Computed properties of CdCo3Al2 (P4/mmm)

CdCo3Al2 was derived from MgCo3Al2 (P4/mmm) by replacing Mg by Cd.

Method
r2SCAN: meta-GGA DFT (our DFT code), gave the structure
PBEsol: plane-wave DFT (our DFT code), relaxed for itself

Computing times, on virtual CPUs of a shared AMD EPYC server
Method | k-points | One run
r2SCAN (our DFT code) | 14×14×5 | 56 s on 1 CPU
PBEsol (our DFT code) | 14×14×5 | 37 s on 1 CPU
SCAN+rVV10 (VASP) | 14×14×5 | not given
SCAN (VASP) | 14×14×5 | not given
HSE06 (our DFT code) | 11×11×4 | 59 s on 4 CPUs
HISS (our DFT code) | 11×11×4 | 64 s on 4 CPUs
One run is the wall time to compute the 6-atom cell from scratch, at fixed geometry with those k-points, plus any analysis of its bands, orbitals and charges, which differs between methods.

The properties listed below are for a state with no moment on Co. The plasma energy is the unscreened one, from the bands' slopes on the Fermi surface, which was sampled on a fine grid of its own, and not on the k-mesh. It is not the plasmon's energy, which is shifted by transitions between bands. Among metals that have been measured, Drude fits to optical data mostly come within 10% of such values for simple and noble metals. They are up to about 40% lower for transition metals and their compounds, and lower still for strongly correlated ones. The mean over directions is a root mean square. The resistivity is only the part that phonons cause in a perfect, ordered crystal, by the Boltzmann equation with harmonic phonons and no thermal expansion. In tests, half of 74 compounds measured 1.1 to 2 times r2SCAN's value, or 1.2 to 2.1 times PBEsol's, in part from their defects. A quarter measured more, carbides often several times as much, and a few about a third less than was computed. The mean over directions is the inverse of the mean conductivity, and is near a polycrystal's value.

Structure
The crystal is tetragonal (P4/mmm). Its primitive cell in extended XYZ format, in Å:
6
Lattice="2.863 0 0 0 2.863 0 0 0 9.0207" pbc="T T T"
Cd 0 0 0
Al 0 0 3.092
Al 0 0 5.928
Co 1.432 1.432 4.51
Co 1.432 1.432 1.777
Co 1.432 1.432 7.243

Properties
Property | r2SCAN | PBEsol
Formation energy (eV/atom) | −0.180 | −0.286
Volume per atom (Å³) | 12.32 | 12.24
Resistivity from phonons at 300 K (mean over directions), in μΩ cm | 7.71 | 8.61
Drude plasma energy (mean over directions), in eV | 3.85 | 3.72

It has no band gap in r2SCAN, and the states at the Fermi level are mainly Co d. It has none in HSE06 or HISS either.

Stability
At 0 K, r2SCAN finds no imaginary vibration in a supercell of 300 atoms.